Relaxed structures: BeZnGe2As4

The amount of In in BeZnGe2As4 was varied, by putting it in place of one Ge atom (site 1 of 2) in cells of 40 and 16 atoms. In each cell the atoms and the lattice relaxed.

In substituting for Ge (site 1 of 2) in BeZnGe2As4 (I-4), 10% In, relaxed in r2SCAN:
{"group": "I-4", "cell": {"a": 12.414, "c": 11.074}, "sites": [["As", "8g", 0.0436, 0.3462, 0.6217], ["As", "8g", 0.0478, 0.8587, 0.8793], ["As", "8g", 0.0559, 0.8326, 0.3735], ["As", "8g", 0.0561, 0.354, 0.117], ["As", "8g", 0.2389, 0.7486, 0.6179], ["Be", "2a", 0, 0, 0], ["Be", "8g", 0.0977, 0.6974, 0.499], ["Ge", "2d", 0, 0.5, 0.75], ["Ge", "8g", 0.0984, 0.2026, 0.2486], ["Ge", "8g", 0.1019, 0.7011, 0.9992], ["In", "2b", 0, 0, 0.5], ["Zn", "2c", 0, 0.5, 0.25], ["Zn", "8g", 0.1025, 0.2, 0.7533]]}

In substituting for Ge (site 1 of 2) in BeZnGe2As4 (I-4), 10% In, relaxed in PBEsol:
{"group": "I-4", "cell": {"a": 12.364, "c": 11.05}, "sites": [["As", "8g", 0.0431, 0.3452, 0.6217], ["As", "8g", 0.0468, 0.8594, 0.8795], ["As", "8g", 0.0568, 0.355, 0.1168], ["As", "8g", 0.057, 0.8321, 0.374], ["As", "8g", 0.2379, 0.7476, 0.6177], ["Be", "2a", 0, 0, 0], ["Be", "8g", 0.0975, 0.6973, 0.4994], ["Ge", "2d", 0, 0.5, 0.75], ["Ge", "8g", 0.0984, 0.2025, 0.2487], ["Ge", "8g", 0.102, 0.7012, 0.9993], ["In", "2b", 0, 0, 0.5], ["Zn", "2c", 0, 0.5, 0.25], ["Zn", "8g", 0.1026, 0.2001, 0.7535]]}

In substituting for Ge (site 1 of 2) in BeZnGe2As4 (I-4), 10% In, relaxed in HSE06:
{"group": "I-4", "cell": {"a": 12.416, "c": 11.115}, "sites": [["As", "8g", 0.0432, 0.3468, 0.6213], ["As", "8g", 0.0487, 0.859, 0.88], ["As", "8g", 0.0553, 0.8321, 0.3742], ["As", "8g", 0.0565, 0.3535, 0.1163], ["As", "8g", 0.2388, 0.7494, 0.6175], ["Be", "2a", 0, 0, 0], ["Be", "8g", 0.0977, 0.6974, 0.4993], ["Ge", "2d", 0, 0.5, 0.75], ["Ge", "8g", 0.0984, 0.2028, 0.2485], ["Ge", "8g", 0.1019, 0.701, 0.9992], ["In", "2b", 0, 0, 0.5], ["Zn", "2c", 0, 0.5, 0.25], ["Zn", "8g", 0.1025, 0.1998, 0.7533]]}

In substituting for Ge (site 1 of 2) in BeZnGe2As4 (I-4), 25% In, relaxed in r2SCAN:
16
Lattice="-2.789 2.7806 5.5961 2.789 -2.7806 5.5961 5.5774 5.5606 0" pbc="T T T"
Be 0 0 0.024
Zn 2.802 0.019 2.794
Ge 0.056 2.773 2.801
Ge 5.522 2.787 2.801
Zn 2.776 5.541 2.794
As 1.561 1.535 4.211
As 4.017 4.026 4.211
In 0 0 5.613
Be 2.789 2.78 5.581
As 4.103 1.479 6.9
As 1.474 4.081 6.9
As 1.55 -1.531 7.028
As 4.028 7.091 7.028
As 1.328 1.309 9.837
As 4.249 4.252 9.837
Ge 2.789 2.78 11.176

In substituting for Ge (site 1 of 2) in BeZnGe2As4 (I-4), 25% In, relaxed in PBEsol:
16
Lattice="-2.7741 2.7657 5.5857 2.7741 -2.7657 5.5857 5.5528 5.5358 0" pbc="T T T"
Be 0 0 0.008
Zn 2.787 0.022 2.788
Ge 0.058 2.756 2.794
Ge 5.494 2.78 2.794
Zn 2.766 5.513 2.788
As 1.567 1.527 4.215
As 3.986 4.009 4.215
In 0 0 5.607
Be 2.776 2.768 5.58
As 4.083 1.487 6.888
As 1.47 4.049 6.888
As -1.544 1.541 7.01
As 7.097 3.995 7.01
As 1.308 1.3 9.816
As 4.245 4.236 9.816
Ge 2.776 2.768 11.152

In substituting for Ge (site 1 of 2) in BeZnGe2As4 (I-4), 25% In, relaxed in HSE06:
16
Lattice="-2.7996 2.7928 5.5617 2.7996 -2.7928 5.5617 5.6101 5.5964 0" pbc="T T T"
Be 0 0 0.027
Ge 0.055 2.788 2.78
Ge 5.555 2.808 2.78
As 1.559 1.55 4.198
As 4.051 4.046 4.198
Be 2.805 2.798 5.535
In 0 0 5.57
As 4.12 1.484 6.856
As 1.49 4.113 6.856
As 1.561 -1.53 6.978
As 4.049 7.127 6.978
Zn 0.014 2.81 8.338
Zn 5.596 2.787 8.338
As 1.342 1.309 9.785
As 4.268 4.287 9.785
Ge 2.805 2.798 11.108
